Crystal record: Fe2Pt8Co5Ni (I-42m)

This crystal was built from FePt4Ni3 (P-4m2; itself made from Ni3Fe by substitution) by replacing 83.3% of the Ni by Co in an ordered pattern.

Method
Structure relaxed by PBE in the program VASP. Relaxed separately: the machine-learned potential SevenNet-l3i5.

Computing times, on virtual CPUs of a shared server
Method | k-points | One run
PBE (VASP) | 6×6×6 | 3 min on 12 CPUs
SevenNet-l3i5 | n/a | 1.1 s on 1 CPU
One run is the wall time to compute the 16-atom cell from scratch, at fixed geometry with those k-points, plus any analysis of its bands, orbitals and charges, which differs between methods.

The density of states is a broadened average over interpolated bands, and can be 20% or more from the value at the Fermi level itself. Bulk Fe2Pt8Co5Ni was computed with parallel spins. At its relaxed geometry under PBE, one antiparallel start ends about 145 meV per magnetic atom higher, and no other order was tried.

Structure
The crystal is tetragonal (I-42m). Its primitive cell in extended XYZ format, in Å:
16
Lattice="-3.7931 3.7931 0 -3.7931 -3.7931 0 3.7931 0 7.5543" pbc="T T T"
Fe 0 0 0
Fe -3.793 0 0
Ni -1.897 -1.897 0
Co -1.897 1.897 0
Co -3.804 -1.897 1.789
Co -3.782 1.897 1.789
Co 1.897 0.011 5.765
Co -1.897 -0.011 5.765
Pt -5.69 0.003 1.744
Pt -1.897 -0.003 1.744
Pt 0 0 3.777
Pt -3.793 0 3.777
Pt -1.897 -1.897 3.788
Pt -1.897 1.897 3.767
Pt -0.003 1.897 5.81
Pt 0.003 -1.897 5.81

Properties
Formation energy (eV/atom): PBE gives −0.084, SevenNet-l3i5 gives −0.092
Spin moment per atom (μB): PBE gives 1.11
Volume per atom (Å³): PBE gives 13.59, SevenNet-l3i5 gives 13.25
Bulk modulus (GPa): SevenNet-l3i5 gives 227
Density of states within 0.4 eV of E_F (states/eV per atom): PBE gives 1.11

It has no band gap in PBE, and the states at the Fermi level are mainly Co d and Pt d.

Stability
At 0 K, SevenNet-l3i5 finds no imaginary vibration in a supercell of 64 atoms.